Cubic ScRhNiSn from first principles

This crystal was derived from ScRhPtSn (I-4m2) by replacing Pt by Ni.

r2SCAN: meta-GGA DFT (VASP), gave the structure
RPA@r2SCAN: random-phase approximation (VASP), at the r2SCAN geometry
PET-OMat-S: machine-learned potential, relaxed for itself
BEEF-vdW: plane-wave DFT (VASP), relaxed for itself

Computing times, on virtual CPUs of a shared Intel Xeon server
Method | k-points | One run
r2SCAN (VASP) | 12×12×12 | 4.4 min on 2 CPUs
BEEF-vdW (VASP) | 12×12×12 | 1.7 min on 1 CPU
RPA@r2SCAN (VASP) | n/a | 37 min on 16 CPUs
PET-OMat-S | n/a | under 1 s on 1 CPU
One run is the wall time to compute the 4-atom cell from scratch, at fixed geometry with those k-points, plus any analysis of its bands, orbitals and charges, which differs between methods. The RPA's time for a cell covers about twenty starts of its program, on the primitive cell and several k-meshes, which count as one run.

The cell's proportions changed by 28% as it relaxed. The properties listed below are for a state with no moment on Ni. The RPA's numerical error is about 5 meV per atom in a crystal with a clear gap and 15 in one without, or at times three times that, so it doesn't resolve smaller differences. Its formation energies count from magnetic elements whose own energies can be 0.1 to 0.2 eV per atom off. The Fermi velocity is from interpolated bands, which at times puts it 10 to 20% too low. BEEF-vdW is a GGA with nonlocal correlation for dispersion forces, fitted with surface chemistry in mind. The density of states is a broadened average over interpolated bands, and can be 20% or more from the value at the Fermi level itself.

The crystal is cubic (F-43m). Its primitive cell in fractional coordinates:
a, b, c = 4.48, 4.48, 4.48 Å; α, β, γ = 120°, 120°, 90°
Sc 0 0 0
Rh 0.25 0.75 0.5
Sn 0.5 0.5 0
Ni 0.75 0.25 0.5

Property | r2SCAN | RPA@r2SCAN | PET-OMat-S | BEEF-vdW
Formation energy (eV/atom) | −0.703 | −0.731 | −0.671 | −0.685
Volume per atom (Å³) | 15.89 | n/a | 16.20 | 16.39
Bulk modulus (GPa) | n/a | n/a | 139 | n/a
Density of states at E_F (states/eV per atom) | 0.66 | n/a | n/a | 0.72
Highest phonon at Γ (cm⁻¹) | n/a | n/a | 231 | 227
Mean Fermi velocity (10⁵ m/s) | 4.5 | n/a | n/a | 4.2

It has no band gap in r2SCAN, and the states at the Fermi level are mainly Ni d and Rh d.

At 0 K, BEEF-vdW finds no imaginary vibration at the zone centre.